Relaxed structures: ZrV2

In strained ZrV2, one Zr atom in 8 was replaced by Ti or Hf. All runs used one cell of 24 atoms, in which the atoms and the lattice normal to the strained plane relaxed.

Ti substituting for Zr in ZrV2 (I41/amd), under -1.2% of biaxial strain in the (001) plane, 1 in 8, relaxed in PBEsol (VASP):
{"group": "I-42m", "cell": {"a": 7.168, "c": 14.669}, "sites": [["Ti", "2b", 0, 0, 0.5], ["V", "8i", 0.1205, 0.1205, 0.6851], ["V", "8i", 0.1274, 0.1274, 0.187], ["V", "16j", 0.1204, 0.3682, 0.561], ["Zr", "2a", 0, 0, 0], ["Zr", "4d", 0, 0.5, 0.25], ["Zr", "8i", 0.2496, 0.2496, 0.3759]]}

Hf substituting for Zr in ZrV2 (I41/amd), under -1.2% of biaxial strain in the (001) plane, 1 in 8, relaxed in PBEsol (VASP):
{"group": "I-42m", "cell": {"a": 7.168, "c": 14.794}, "sites": [["Hf", "2b", 0, 0, 0.5], ["V", "8i", 0.1233, 0.1233, 0.6865], ["V", "8i", 0.1259, 0.1259, 0.1874], ["V", "16j", 0.1235, 0.3726, 0.562], ["Zr", "2a", 0, 0, 0], ["Zr", "4d", 0, 0.5, 0.25], ["Zr", "8i", 0.2496, 0.2496, 0.8751]]}
